Sr2AgCrO4 (P4/mmm)

Sr2AgCrO4 was derived from Sr2CuCrO4 (P4/mmm; itself made from SrFeO2 by substitution) by replacing Cu by Ag.

Structure relaxed by PBEsol in the program VASP. Relaxed separately: the machine-learned potential PET-OMat-S.

Computing times, on virtual CPUs of a shared server
Method | k-points | One run
PBEsol (VASP) | 10×10×6 | 2.5 min on 4 CPUs
PET-OMat-S | n/a | under 1 s on 1 CPU
One run is the wall time to compute the 8-atom cell from scratch, at fixed geometry with those k-points, plus any analysis of its bands, orbitals and charges, which differs between methods.

The density of states is a broadened average over interpolated bands, and can be 20% or more from the value at the Fermi level itself. PBEsol often misses the gap of magnetic compounds like this one. Bulk Sr2AgCrO4 was computed with parallel spins. At its relaxed geometry under PBEsol, one antiparallel start ends about 125 meV per magnetic atom lower, so the moment, gap and stability given are not the ground state's.

Property | Method and value
Formation energy (eV/atom) | PBEsol gives −1.855
Spin moment per atom (μB) | PBEsol gives 0.48
Volume per atom (Å³) | PBEsol gives 14.04, PET-OMat-S gives 14.94
Bulk modulus (GPa) | PET-OMat-S gives 97
Density of states at E_F (states/eV per atom) | PBEsol gives 0.26

It has no band gap in PBEsol, and the states at the Fermi level are mainly Cr d and O p.

At 0 K, PET-OMat-S finds no imaginary vibration in a supercell of 64 atoms.

The crystal is tetragonal (P4/mmm). Its primitive cell in fractional coordinates:
a, b, c = 4.079, 4.079, 6.751 Å; α, β, γ = 90°, 90°, 90°
O 0.5 0 0
O 0 0.5 0
O 0.5 0 0.5
O 0 0.5 0.5
Cr 0 0 0
Ag 0 0 0.5
Sr 0.5 0.5 0.2533
Sr 0.5 0.5 0.7467